Relaxed structures: MgZn3O4

A uniaxial stress strained MgZn3O4 along [100]. Positive strain is tensile. Indices refer to the conventional cell of the ordered crystal (Pmm2). On the cubic axes of the simpler crystal in which Mg and Zn aren't told apart, [100] is of the type <110>. The atoms and the rest of the lattice relaxed, so that the only stress is the imposed one.

MgZn3O4 (Pmm2), relaxed in PBE+U (VASP):
{"group": "Pmm2", "cell": {"a": 3.198, "b": 6.384, "c": 4.494}, "sites": [["Mg", "1d", 0.5, 0.5, 0.5035], ["O", "1a", 0, 0, 0.746], ["O", "1b", 0, 0.5, 0.7591], ["O", "2h", 0.5, 0.2472, 0.2472], ["Zn", "1c", 0.5, 0, 0.4968], ["Zn", "2g", 0, 0.2473, 0.0001]]}

MgZn3O4 (Pmm2), -1.6% uniaxial strain along [100], relaxed in PBE (GPAW):
{"group": "Pmm2", "cell": {"a": 3.221, "b": 6.514, "c": 4.661}, "sites": [["Mg", "1d", 0.5, 0.5, 0.5029], ["O", "1a", 0, 0, 0.7505], ["O", "1b", 0, 0.5, 0.7482], ["O", "2h", 0.5, 0.2526, 0.2531], ["Zn", "1c", 0.5, 0, 0.4948], ["Zn", "2g", 0, 0.2505, 0.9987]]}

MgZn3O4 (Pmm2), -1.6% uniaxial strain along [100], relaxed in PBE+U (VASP):
{"group": "Pmm2", "cell": {"a": 3.147, "b": 6.367, "c": 4.552}, "sites": [["Mg", "1d", 0.5, 0.5, 0.5022], ["O", "1a", 0, 0, 0.7474], ["O", "1b", 0, 0.5, 0.7601], ["O", "2h", 0.5, 0.2472, 0.2485], ["Zn", "1c", 0.5, 0, 0.4957], ["Zn", "2g", 0, 0.2474, 0.9988]]}

MgZn3O4 (Pmm2), -1.6% uniaxial strain along [100], relaxed in r2SCAN (VASP):
{"group": "Pmm2", "cell": {"a": 3.178, "b": 6.423, "c": 4.613}, "sites": [["Mg", "1d", 0.5, 0.5, 0.5024], ["O", "1a", 0, 0, 0.7507], ["O", "1b", 0, 0.5, 0.7475], ["O", "2h", 0.5, 0.2527, 0.2531], ["Zn", "1c", 0.5, 0, 0.4955], ["Zn", "2g", 0, 0.2505, 0.9989]]}

MgZn3O4 (Pmm2), -1.6% uniaxial strain along [100], relaxed in PBEsol (SIESTA):
{"group": "Pmm2", "cell": {"a": 3.185, "b": 6.44, "c": 4.614}, "sites": [["Mg", "1d", 0.5, 0.5, 0.5026], ["O", "1a", 0, 0, 0.7493], ["O", "1b", 0, 0.5, 0.7522], ["O", "2h", 0.5, 0.2508, 0.2516], ["Zn", "1c", 0.5, 0, 0.4954], ["Zn", "2g", 0, 0.2491, 0.9987]]}

MgZn3O4 (Pmm2), -0.8% uniaxial strain along [100], relaxed in PBE (GPAW):
{"group": "Pmm2", "cell": {"a": 3.247, "b": 6.521, "c": 4.631}, "sites": [["Mg", "1d", 0.5, 0.5, 0.5036], ["O", "1a", 0, 0, 0.7498], ["O", "1b", 0, 0.5, 0.7475], ["O", "2h", 0.5, 0.2526, 0.2523], ["Zn", "1c", 0.5, 0, 0.4955], ["Zn", "2g", 0, 0.2504, 0.9995]]}

MgZn3O4 (Pmm2), -0.8% uniaxial strain along [100], relaxed in PBE+U (VASP):
{"group": "Pmm2", "cell": {"a": 3.173, "b": 6.375, "c": 4.524}, "sites": [["Mg", "1d", 0.5, 0.5, 0.5028], ["O", "1a", 0, 0, 0.7467], ["O", "1b", 0, 0.5, 0.7596], ["O", "2h", 0.5, 0.2472, 0.2478], ["Zn", "1c", 0.5, 0, 0.4962], ["Zn", "2g", 0, 0.2474, 0.9995]]}

MgZn3O4 (Pmm2), -0.8% uniaxial strain along [100], relaxed in r2SCAN (VASP):
{"group": "Pmm2", "cell": {"a": 3.204, "b": 6.429, "c": 4.584}, "sites": [["Mg", "1d", 0.5, 0.5, 0.503], ["O", "1a", 0, 0, 0.75], ["O", "1b", 0, 0.5, 0.7468], ["O", "2h", 0.5, 0.2526, 0.2523], ["Zn", "1c", 0.5, 0, 0.4964], ["Zn", "2g", 0, 0.2504, 0.9996]]}

MgZn3O4 (Pmm2), -0.8% uniaxial strain along [100], relaxed in PBEsol (SIESTA):
{"group": "Pmm2", "cell": {"a": 3.211, "b": 6.449, "c": 4.58}, "sites": [["Mg", "1d", 0.5, 0.5, 0.5034], ["O", "1a", 0, 0, 0.7484], ["O", "1b", 0, 0.5, 0.7517], ["O", "2h", 0.5, 0.2509, 0.2508], ["Zn", "1c", 0.5, 0, 0.4958], ["Zn", "2g", 0, 0.2491, 0.9995]]}

MgZn3O4 (Pmm2), +0.8% uniaxial strain along [100], relaxed in PBE (GPAW):
{"group": "Pmm2", "cell": {"a": 3.299, "b": 6.536, "c": 4.569}, "sites": [["Mg", "1d", 0.5, 0.5, 0.5049], ["O", "1a", 0, 0, 0.7482], ["O", "1b", 0, 0.5, 0.7462], ["O", "2h", 0.5, 0.2525, 0.2508], ["Zn", "1c", 0.5, 0, 0.497], ["Zn", "2g", 0, 0.2503, 0.001]]}

MgZn3O4 (Pmm2), +0.8% uniaxial strain along [100], relaxed in PBE+U (VASP):
{"group": "Pmm2", "cell": {"a": 3.224, "b": 6.393, "c": 4.463}, "sites": [["Mg", "1d", 0.5, 0.5, 0.5042], ["O", "1a", 0, 0, 0.7454], ["O", "1b", 0, 0.5, 0.7586], ["O", "2h", 0.5, 0.2471, 0.2465], ["Zn", "1c", 0.5, 0, 0.4974], ["Zn", "2g", 0, 0.2472, 0.0008]]}

MgZn3O4 (Pmm2), +0.8% uniaxial strain along [100], relaxed in r2SCAN (VASP):
{"group": "Pmm2", "cell": {"a": 3.256, "b": 6.447, "c": 4.518}, "sites": [["Mg", "1d", 0.5, 0.5, 0.5045], ["O", "1a", 0, 0, 0.7484], ["O", "1b", 0, 0.5, 0.7456], ["O", "2h", 0.5, 0.2526, 0.2508], ["Zn", "1c", 0.5, 0, 0.4975], ["Zn", "2g", 0, 0.2503, 0.0011]]}

MgZn3O4 (Pmm2), +0.8% uniaxial strain along [100], relaxed in PBEsol (SIESTA):
{"group": "Pmm2", "cell": {"a": 3.263, "b": 6.465, "c": 4.512}, "sites": [["Mg", "1d", 0.5, 0.5, 0.5052], ["O", "1a", 0, 0, 0.7465], ["O", "1b", 0, 0.5, 0.7507], ["O", "2h", 0.5, 0.2509, 0.2492], ["Zn", "1c", 0.5, 0, 0.4968], ["Zn", "2g", 0, 0.2489, 0.0013]]}

MgZn3O4 (Pmm2), +1.6% uniaxial strain along [100], relaxed in PBE (GPAW):
{"group": "Pmm2", "cell": {"a": 3.326, "b": 6.545, "c": 4.536}, "sites": [["Mg", "1d", 0.5, 0.5, 0.5057], ["O", "1a", 0, 0, 0.7475], ["O", "1b", 0, 0.5, 0.7456], ["O", "2h", 0.5, 0.2525, 0.2501], ["Zn", "1c", 0.5, 0, 0.4976], ["Zn", "2g", 0, 0.2503, 0.0018]]}

MgZn3O4 (Pmm2), +1.6% uniaxial strain along [100], relaxed in PBE+U (VASP):
{"group": "Pmm2", "cell": {"a": 3.25, "b": 6.402, "c": 4.432}, "sites": [["Mg", "1d", 0.5, 0.5, 0.5048], ["O", "1a", 0, 0, 0.7447], ["O", "1b", 0, 0.5, 0.7581], ["O", "2h", 0.5, 0.2471, 0.2458], ["Zn", "1c", 0.5, 0, 0.498], ["Zn", "2g", 0, 0.2472, 0.0014]]}

MgZn3O4 (Pmm2), +1.6% uniaxial strain along [100], relaxed in r2SCAN (VASP):
{"group": "Pmm2", "cell": {"a": 3.281, "b": 6.459, "c": 4.481}, "sites": [["Mg", "1d", 0.5, 0.5, 0.5053], ["O", "1a", 0, 0, 0.7475], ["O", "1b", 0, 0.5, 0.745], ["O", "2h", 0.5, 0.2526, 0.2501], ["Zn", "1c", 0.5, 0, 0.498], ["Zn", "2g", 0, 0.2503, 0.0021]]}

MgZn3O4 (Pmm2), +1.6% uniaxial strain along [100], relaxed in PBEsol (SIESTA):
{"group": "Pmm2", "cell": {"a": 3.289, "b": 6.477, "c": 4.473}, "sites": [["Mg", "1d", 0.5, 0.5, 0.506], ["O", "1a", 0, 0, 0.7457], ["O", "1b", 0, 0.5, 0.7501], ["O", "2h", 0.5, 0.2509, 0.2483], ["Zn", "1c", 0.5, 0, 0.4973], ["Zn", "2g", 0, 0.2489, 0.0021]]}

MgZn3O4 (Pmm2), +1.6% uniaxial strain along [100], other dimensions held, relaxed in PBE (GPAW):
{"group": "Pmm2", "cell": {"a": 3.326, "b": 6.528, "c": 4.6}, "sites": [["Mg", "1d", 0.5, 0.5, 0.5057], ["O", "1a", 0, 0, 0.7473], ["O", "1b", 0, 0.5, 0.7455], ["O", "2h", 0.5, 0.2525, 0.2499], ["Zn", "1c", 0.5, 0, 0.4979], ["Zn", "2g", 0, 0.2503, 0.0019]]}

MgZn3O4 (Pmm2), +1.6% uniaxial strain along [100], other dimensions held, relaxed in PBE+U (VASP):
{"group": "Pmm2", "cell": {"a": 3.25, "b": 6.384, "c": 4.494}, "sites": [["Mg", "1d", 0.5, 0.5, 0.5052], ["O", "1a", 0, 0, 0.7445], ["O", "1b", 0, 0.5, 0.7578], ["O", "2h", 0.5, 0.2472, 0.2457], ["Zn", "1c", 0.5, 0, 0.4979], ["Zn", "2g", 0, 0.2472, 0.0016]]}

MgZn3O4 (Pmm2), +1.6% uniaxial strain along [100], other dimensions held, relaxed in r2SCAN (VASP):
{"group": "Pmm2", "cell": {"a": 3.281, "b": 6.437, "c": 4.552}, "sites": [["Mg", "1d", 0.5, 0.5, 0.5053], ["O", "1a", 0, 0, 0.7474], ["O", "1b", 0, 0.5, 0.7448], ["O", "2h", 0.5, 0.2525, 0.2498], ["Zn", "1c", 0.5, 0, 0.4987], ["Zn", "2g", 0, 0.2503, 0.0021]]}

MgZn3O4 (Pmm2), +1.6% uniaxial strain along [100], other dimensions held, relaxed in PBEsol (SIESTA):
{"group": "Pmm2", "cell": {"a": 3.289, "b": 6.456, "c": 4.547}, "sites": [["Mg", "1d", 0.5, 0.5, 0.5054], ["O", "1a", 0, 0, 0.7458], ["O", "1b", 0, 0.5, 0.7496], ["O", "2h", 0.5, 0.2504, 0.248], ["Zn", "1c", 0.5, 0, 0.499], ["Zn", "2g", 0, 0.249, 0.0021]]}
